Computed properties of InGa3 (P4mm)

The starting structure is a calculated one from the Alexandria database (agm001828420).

How was it computed?
The geometry is from PBEsol (our DFT code, 420 eV cutoff) under symmetry constraints. Values from the machine-learned potential PET-MAD-S 1.6 follow a separate relaxation.

Computing times, on virtual CPUs of a shared Intel Xeon server
Method | k-points | One run
PBEsol (our DFT code) | 9×9×8 | 53 s on 1 CPU
HSE06 (our DFT code) | 7×7×7 | 2 min on 2 CPUs
PET-MAD-S 1.6 | n/a | under 1 s on 1 CPU
One run is the wall time to compute the 4-atom cell from scratch, at fixed geometry with those k-points, plus any analysis of its bands, orbitals and charges, which differs between methods.

The plasma energy is the unscreened one, from the bands' slopes on the Fermi surface, which was sampled on a fine grid of its own, and not on the k-mesh. It is not the plasmon's energy, which is shifted by transitions between bands. Among metals that have been measured, Drude fits to optical data mostly come within 10% of such values for simple and noble metals. They are up to about 40% lower for transition metals and their compounds, and lower still for strongly correlated ones. The mean over directions is a root mean square. The product ρλ of resistivity and mean free path follows from the Fermi surface alone, which was sampled on a fine grid of its own, and not on the k-mesh. It assumes one mean free path λ for all electrons, and gives neither ρ nor λ by itself. The smaller it is, the less resistivity a thin film's or wire's surfaces add. As a guide to real films it is rough: among metals that have been measured, fits to resistivity against thickness match it for some, and are larger for most, at times tenfold. The mean over directions is a harmonic one.

What does the calculation predict?
Property | Method and value
Formation energy (eV/atom) | PBEsol gives 0.042, PET-MAD-S 1.6 gives 0.122
Volume per atom (Å³) | PBEsol gives 19.78, PET-MAD-S 1.6 gives 20.35
Drude plasma energy (mean over directions), in eV | PBEsol gives 10.75
Resistivity times mean free path, ρλ (mean over directions), in 10⁻¹⁶ Ω m² | PBEsol gives 6.57

It has no band gap in PBEsol, and the states at the Fermi level are mainly Ga p and Ga s. It has none in HSE06 either. r2SCAN in our DFT code has no result, as its relaxation didn't settle in 14 steps. OFR2 in the program VASP has no result, as its relaxation didn't settle in 14 steps.

What is known of its stability?
At 0 K, PBEsol finds it unstable against strain. In PBEsol it is unstable against its elements.

Where are the atoms?
The crystal is tetragonal (P4mm). Its primitive cell in JSON:
{"lattice_angstrom": [[4.1268, 0.0, 0.0], [0.0, 4.1268, 0.0], [0.0, 0.0, 4.6449]], "species": ["Ga", "Ga", "Ga", "In"], "fractional": [[0.5, 0.5, 0.0813], [0.5, 0.0, 0.5484], [0.0, 0.5, 0.5484], [0.0, 0.0, 0.0359]]}